Relaxed structures: RuCuAl4

One point defect at a time was put into RuCuAl4: Ru-on-Al antisite; Ru-on-Cu antisite; Cu-on-Ru antisite. The perfect cell has 24 atoms. Its lattice was held, and the atoms relaxed.

A neutral Ru-on-Cu antisite in RuCuAl4 (P4/mmm), 24-atom cell, relaxed in PBEsol (VASP):
{"group": "I4/mmm", "cell": {"a": 8.531, "c": 10.792}, "sites": [["Al", "16n", 0, 0.2458, 0.1273], ["Al", "16n", 0, 0.2513, 0.3743], ["Cu", "2b", 0, 0, 0.5], ["Cu", "4c", 0, 0.5, 0], ["Ru", "2a", 0, 0, 0], ["Ru", "4d", 0, 0.5, 0.25], ["Ru", "4e", 0, 0, 0.2604]]}

A neutral Cu-on-Ru antisite in RuCuAl4 (P4/mmm), 24-atom cell, relaxed in PBEsol (VASP):
{"group": "I4/mmm", "cell": {"a": 8.531, "c": 10.792}, "sites": [["Al", "16n", 0, 0.249, 0.3761], ["Al", "16n", 0, 0.2494, 0.1237], ["Cu", "2a", 0, 0, 0], ["Cu", "4d", 0, 0.5, 0.25], ["Cu", "4e", 0, 0, 0.2471], ["Ru", "2b", 0, 0, 0.5], ["Ru", "4c", 0, 0.5, 0]]}
